Relaxed structures: Ba2PtNi

Films of Ba2PtNi with (11-20) faces were cut to different thicknesses. Each has the bulk's composition, and bare surfaces. The in-plane lattice was held at the bulk's, and all atoms relaxed.

The (11-20) surface of Ba2PtNi (R3m), 4.3 Å film, spin-polarized, relaxed in PBEsol:
8
Lattice="8.637 0 0 -2.1611 7.1643 0 0 0 15.1601" pbc="T T F"
Ba 3.759 2.442 6.515
Ba 7.458 3.617 6.535
Ni 6.373 0.527 6.574
Pt 4.877 5.402 6.63
Pt 5.958 1.82 8.53
Ba 8.539 0.035 8.626
Ni 5.292 4.109 8.586
Ba 2.678 6.024 8.645

The (11-20) surface of Ba2PtNi (R3m), 6.5 Å film, spin-polarized, relaxed in PBEsol:
12
Lattice="8.637 0 0 -2.1611 7.1643 0 0 0 17.3203" pbc="T T F"
Ba 3.776 2.47 6.421
Ba 7.438 3.591 6.431
Pt 4.891 5.397 6.638
Ni 6.356 0.563 6.677
Ba 0.007 0.021 8.66
Pt 5.959 1.828 8.66
Ni 5.28 4.119 8.66
Ba 2.594 5.952 8.66
Ni 6.356 0.563 10.643
Pt 4.891 5.397 10.682
Ba 3.776 2.47 10.899
Ba 7.438 3.591 10.889

The (11-20) surface of Ba2PtNi (R3m), 8.6 Å film, spin-polarized, relaxed in PBEsol:
16
Lattice="8.637 0 0 -2.1611 7.1643 0 0 0 19.4804" pbc="T T F"
Ba 3.793 2.498 6.402
Ba 7.424 3.549 6.407
Ni 6.345 0.547 6.67
Pt 4.913 5.374 6.66
Ba 0.014 0.033 8.58
Ba 2.579 5.974 8.58
Pt 5.957 1.836 8.665
Ni 5.272 4.165 8.753
Ni 6.353 0.583 10.728
Pt 4.877 5.418 10.816
Ba 3.66 2.392 10.901
Ba -1.067 3.615 10.9
Pt 5.994 1.792 12.82
Ni 5.264 4.129 12.81
Ba 2.712 6.081 13.078
Ba 6.343 7.131 13.073
